Relaxed structures: NbO2

In NbO2, every O atom was replaced by S or Se. Each began in the structure of NbO2, and the atoms and the lattice relaxed within its symmetry.

NbS2 (I41/a), relaxed in PBEsol (Quantum ESPRESSO):
{"group": "I4_1/a", "origin": 2, "cell": {"a": 11.752, "c": 6.888}, "sites": [["Nb", "16f", 0.0137, 0.0119, 0.786], ["S", "16f", 0.0991, 0.4102, 0.5061], ["S", "16f", 0.1043, 0.385, 0.9955]]}

NbSe2 (I41/a), unstable to distortion according to a learned potential, relaxed in PBEsol (Quantum ESPRESSO):
{"group": "I4_1/a", "origin": 2, "cell": {"a": 12.406, "c": 7.12}, "sites": [["Nb", "16f", 0.0123, 0.0122, 0.7882], ["Se", "16f", 0.098, 0.4092, 0.5033], ["Se", "16f", 0.1069, 0.385, 0.9978]]}
